Relaxed structures: Mg14AlBi

In Mg14AlBi, every Bi atom was replaced by Ga, Cd or Sb. Each began in the structure of Mg14AlBi, and the atoms and the lattice relaxed within its symmetry.

Mg14AlGa (P-6m2), relaxed in PBE (VASP):
{"group": "P-6m2", "cell": {"a": 6.319, "c": 10.117}, "sites": [["Al", "1a", 0, 0, 0], ["Ga", "1b", 0, 0, 0.5], ["Mg", "2i", "2/3", "1/3", 0.2498], ["Mg", "3j", 0.5003, 0.0006, 0], ["Mg", "3k", 0.5004, 0.0009, 0.5], ["Mg", "6n", 0.1639, 0.3278, 0.2502]]}

Mg14AlCd (P-6m2), relaxed in PBE (VASP):
{"group": "P-6m2", "cell": {"a": 6.337, "c": 10.185}, "sites": [["Al", "1a", 0, 0, 0], ["Cd", "1b", 0, 0, 0.5], ["Mg", "2i", "2/3", "1/3", 0.2492], ["Mg", "3j", 0.501, 0.0019, 0], ["Mg", "3k", 0.5004, 0.0008, 0.5], ["Mg", "6n", 0.1651, 0.3301, 0.2472]]}

Mg14AlSb (P-6m2), relaxed in PBE (VASP):
{"group": "P-6m2", "cell": {"a": 6.397, "c": 10.145}, "sites": [["Al", "1a", 0, 0, 0], ["Mg", "2i", "2/3", "1/3", 0.2488], ["Mg", "3j", 0.5009, 0.0018, 0], ["Mg", "3k", 0.5001, 0.0003, 0.5], ["Mg", "6n", 0.1678, 0.3356, 0.2437], ["Sb", "1b", 0, 0, 0.5]]}
